BaIr2BAs (I4mm)

The starting structure is a calculated one from the Open Quantum Materials Database.

Method
We optimised the atoms and lattice with plane-wave r2SCAN in our DFT code, keeping the symmetry. For comparison we relaxed it with PBEsol (our DFT code) and the machine-learned potential PET-OMAD-S.

Computing times, on virtual CPUs of a shared AMD EPYC server
Method | k-points | One run
r2SCAN (our DFT code) | 9×9×9 | 69 s on 1 CPU
r2SCAN (VASP) | 9×9×9 | not given
PBEsol (our DFT code) | 9×9×9 | 46 s on 1 CPU
r2SCAN-L (VASP) | 9×9×9 | not given
r2SCAN+SOC (our DFT code) | 9×9×9 | 3 min on 1 CPU
MS-PBEl (VASP) | 9×9×9 | not given
HSE06 (our DFT code) | 9×9×9 | 61 s on 8 CPUs
PET-OMAD-S | n/a | under 1 s on 1 CPU
One run is the wall time to compute the 5-atom cell from scratch, at fixed geometry with those k-points, plus any analysis of its bands, orbitals and charges, which differs between methods.

The density of states is a broadened average over interpolated bands, and can be 20% or more from the value at the Fermi level itself.

Structure
The crystal is tetragonal (I4mm). Its primitive cell in POSCAR format:
BaIr2BAs
1.0
0 -3.9941 0
-3.9941 0 0
1.997 -1.997 -6.0829
B As Ba Ir
1 1 1 2
Direct
0.6749 0.3251 0.6502
0.3536 0.6464 0.2929
0.9987 0.0013 0.0026
0.7369 0.7631 0.5262
0.2369 0.2631 0.5262

Stability
At 0 K, PBEsol finds no imaginary vibration at the zone centre.

Properties
Property | r2SCAN | PBEsol | PET-OMAD-S
Formation energy (eV/atom) | −0.677 | −0.569 | −0.542
Volume per atom (Å³) | 19.41 | 18.79 | 18.98
Bulk modulus (GPa) | n/a | 102 | 91
Density of states at E_F (states/eV per atom) | 0.27 | 0.28 | n/a
Shear modulus (GPa) | n/a | 63 | 55
Debye temperature from elasticity (K) | n/a | 300 | 282
Highest phonon at Γ (cm⁻¹) | n/a | 491 | 514

It has no band gap in r2SCAN. It has none in HSE06 either.